Trigonal AuGaSe2 from first principles

AuGaSe2 was derived from AuAlSe2 (R-3m) by replacing Al by Ga.

How was it computed?
Structure relaxed by HSE06 in the program VASP. Also run on that structure: rSCAN (VASP). Relaxed separately: r2SCAN (VASP) and the machine-learned potential PET-OMat-S.

Computing times, on virtual CPUs of a shared Intel Xeon server
Method | k-points | One run
HSE06 (VASP) | 4×4×4 | 8.4 min on 4 CPUs
r2SCAN (VASP) | 12×12×12 | 4.3 min on 1 CPU
rSCAN (VASP) | 12×12×12 | 5.5 min on 1 CPU
TASK (VASP) | 12×12×12 | 3.4 min on 1 CPU
M06-SX (VASP) | 4×4×4 | 6.1 min on 4 CPUs
PET-OMat-S | n/a | under 1 s on 1 CPU
One run is the wall time to compute the 4-atom cell from scratch, at fixed geometry with those k-points, plus any analysis of its bands, orbitals and charges, which differs between methods. Semilocal runs correct the energies, forces and stresses of HSE06 (VASP) and M06-SX (VASP) for a coarse k-mesh, and a single run's time leaves them out.

A machine-learned potential finds that this structure, once disturbed, distorts and gains at least 80 meV per atom. The HSE06 k-mesh is coarse, which can put its gap about 0.05 eV off.

Where are the atoms?
The crystal is trigonal (R-3m). Its primitive cell in POSCAR format:
AuGaSe2
1.0
1.9124 3.3123 0
-1.9124 3.3123 0
0 -2.2082 7.5251
Ga Se Au
1 2 1
Direct
0.5 0.5 0.5
0.1068 0.1068 0.3205
0.8932 0.8932 0.6795
0 0 0

What does the calculation predict?
Property | Method and value
Band gap (eV) | HSE06 gives 0.75, r2SCAN gives 0.21, rSCAN gives 0.20
Formation energy (eV/atom) | HSE06 gives −0.369, r2SCAN gives −0.344, PET-OMat-S gives −0.277
Volume per atom (Å³) | HSE06 gives 23.83, r2SCAN gives 23.69, PET-OMat-S gives 24.91

In HSE06 the conduction edge is mainly Ga s and Se s. The hybrid M06-SX in the program VASP disagrees on the band gap, giving 1.01 eV.

What is known of its stability?
At 0 K, PET-OMat-S finds almost no stiffness against one strain.